Magnetic moments of VMn3P4O16 (Pm)

The starting structure is Materials Project mp-756523.

VASP relaxed the atoms and the lattice in PBE+U, with PBE PAW potentials (O, P, V_pv, Mn_pv), a 520 eV cutoff, Gaussian smearing of 0.05 eV, U = 3.25 eV on V d, U = 3.9 eV on Mn d and 5×4×2 k-points along the computed cell's own vectors. r2SCAN was run once at that geometry, with no U, from the same starting spins. The spins are collinear and spin–orbit coupling is left out, so no moment has an orbital part. An atom's moment is the part within a sphere round it, so the atoms' moments needn't add up to the cell's. In a test, such moments on V to Ni lay typically 0.2 to 0.4 μB from measured ordered moments. In a test, a search of spin orders like the one below ended with antiparallel spins for three in four known antiferromagnets, and with parallel ones for seven in eight ferromagnets.

Computing times, on virtual CPUs of a shared Intel Xeon server
Method | k-points | Work | Runs | Total CPU time
PBE+U (VASP) | 5×4×2 | 1 cell of 24 atoms, relaxed | 12 | 8.1 h
r2SCAN (VASP) | 5×4×2 | 1 cell of 24 atoms, fixed geometry | 1 | 86 min
A total includes any relaxation, mostly from another method's geometry, and further runs for band edges, spin states, other properties or references, whose cells and meshes can differ.

The PBE+U formation energy is against the pure elements, each relaxed by the same method but with no U on V or Mn. It includes the fitted corrections of Wang et al. (2021) that the Materials Project uses: −0.687 eV for each O, −1.700 eV for each V and −1.668 eV for each Mn. In a test on known compounds, such values lay typically 0.05 eV per atom from measured enthalpies, and over 0.18 in one case of ten. It doesn't show whether the crystal is stable against other compounds.

The crystal is monoclinic, Pm (No. 6), with a = 4.905 Å, b = 6.001 Å, c = 9.944 Å, β = 90.9°. These and the sites are of the conventional cell, and the computed one has 24 atoms.

Element | Site | Position | Spin moment in PBE+U (μB) | Spin moment in r2SCAN (μB)
O | 1a | 0.1594, 0, 0.5574 | −0.02 | −0.02
O | 2c | 0.2425, 0.2022, 0.3356 | 0.01 | 0.03
O | 1b | 0.2323, 1/2, 0.6042 | 0.00 | 0.01
O | 1b | 0.2809, 1/2, 0.1292 | −0.04 | −0.01
O | 2c | 0.2193, 0.1951, 0.8291 | −0.01 | 0.00
O | 1a | 0.3500, 0, 0.0534 | −0.03 | −0.01
O | 1b | 0.6432, 1/2, 0.9551 | −0.02 | 0.00
O | 2c | 0.7380, 0.2985, 0.1761 | 0.00 | 0.03
O | 1a | 0.6856, 0, 0.8656 | 0.00 | 0.01
O | 1a | 0.7884, 0, 0.3812 | −0.04 | −0.02
O | 2c | 0.7904, 0.2927, 0.6653 | −0.03 | −0.02
O | 1b | 0.8346, 1/2, 0.4418 | −0.03 | −0.01
P | 1a | 0.1005, 0, 0.4028 | 0.02 | 0.02
P | 1a | 0.3815, 0, 0.9006 | 0.01 | 0.01
P | 1b | 0.5918, 1/2, 0.1048 | 0.02 | 0.02
P | 1b | 0.9259, 1/2, 0.5901 | 0.01 | 0.01
V | 1a | 0.9451, 0, 0.7177 | 1.19 | 1.26
Mn | 1b | 0.0738, 1/2, 0.2891 | 3.93 | 3.81
Mn | 1b | 0.4453, 1/2, 0.7790 | 4.56 | 4.38
Mn | 1a | 0.5809, 0, 0.2155 | 3.98 | 3.86

Net spin moment of the 24-atom cell: PBE+U gives 14.00 μB, r2SCAN gives 14.00 μB
Formation energy: PBE+U gives −2.502 eV/atom
Volume: PBE+U gives 12.19 Å³ per atom

In PBE+U the state given has parallel spins, and a gap at the computed k-points. Its spins started with sizes of 3 μB on V and 5 μB on Mn. The crystal was first relaxed from a start with parallel spins, and two other patterns of signs were then tried at that geometry. The first state is the one given. The nearest other had antiparallel spins that don't cancel, with a net moment of 2.01 μB for this cell, and lay 14 meV per atom of Mn or V above it. An order that wasn't tried may lie lower. The relaxation kept the symmetry of the atoms and their starting spins. Any distortions of under 0.02 Å were then averaged out.